Cubic Hf3TaN from first principles

Hf3TaN was built from Ti3TaN (Pm-3m) by replacing Ti by Hf.

Our DFT code relaxed the cell in r2SCAN, with our DFT code's soft PAW datasets, plane waves to 500 eV, Gaussian smearing of 0.1 eV. A copy was also relaxed with the hybrid HSE06 (our DFT code).

Computing times, on virtual CPUs of a shared AMD EPYC server
Method | k-points | One run
r2SCAN (our DFT code) | 9×9×9 | 30 s on 1 CPU
r2SCAN (VASP) | 9×9×9 | not given
r2SCAN+SOC (our DFT code) | 9×9×9 | 62 s on 2 CPUs
HISS+SOC (our DFT code) | 7×7×7 | 2 min on 16 CPUs
HSE06 (our DFT code) | 7×7×7 | 35 s on 4 CPUs
One run is the wall time to compute the 5-atom cell from scratch, at fixed geometry with those k-points, plus any analysis of its bands, orbitals and charges, which differs between methods.

The plasma energy is the unscreened one, from the bands' slopes on the Fermi surface, which was sampled on a fine grid of its own, and not on the k-mesh. It is not the plasmon's energy, which is shifted by transitions between bands. Among metals that have been measured, Drude fits to optical data mostly come within 10% of such values for simple and noble metals. They are up to about 40% lower for transition metals and their compounds, and lower still for strongly correlated ones. Spin-orbit coupling can matter with Hf and Ta: in tests on metals with 5d elements, it lowered the plasma energy by 5% typically and 17% at most. The product ρλ of resistivity and mean free path follows from the Fermi surface alone, which was sampled on a fine grid of its own, and not on the k-mesh. It assumes one mean free path λ for all electrons, and gives neither ρ nor λ by itself. The smaller it is, the less resistivity a thin film's or wire's surfaces add. As a guide to real films it is rough: among metals that have been measured, fits to resistivity against thickness match it for some, and are larger for most, at times tenfold. Spin-orbit coupling can matter with Hf and Ta: in tests on W and Pt, it raised ρλ by 10 to 25%. HSE06 tends to make a metal's bands too wide and its moments too large, so a GGA is often nearer to measurement.

data_Hf3TaN
_symmetry_space_group_name_H-M 'Pm-3m'
_symmetry_Int_Tables_number 221
_cell_length_a 4.44
_cell_length_b 4.44
_cell_length_c 4.44
_cell_angle_alpha 90
_cell_angle_beta 90
_cell_angle_gamma 90
loop_
_atom_site_label
_atom_site_fract_x
_atom_site_fract_y
_atom_site_fract_z
N1 0.5 0.5 0.5
Hf1 0 0.5 0.5
Ta1 0 0 0

At 0 K, PBEsol in our DFT code finds an imaginary vibration in a supercell of 1080 atoms, which may only come from too few k-points, though SG4 in the program VASP finds no imaginary vibration at the zone centre.

Method | Formation energy (eV/atom) | Volume per atom (Å³) | Drude plasma energy (mean over directions), in eV | Resistivity times mean free path, ρλ (mean over directions), in 10⁻¹⁶ Ω m²
r2SCAN | −0.758 | 17.51 | 4.58 | 12.6
HSE06 | −0.716 | 17.64 | n/a | n/a

It has no band gap in r2SCAN, and the states at the Fermi level are mainly Hf d and Ta d. It has none in HISS+SOC or HSE06 either.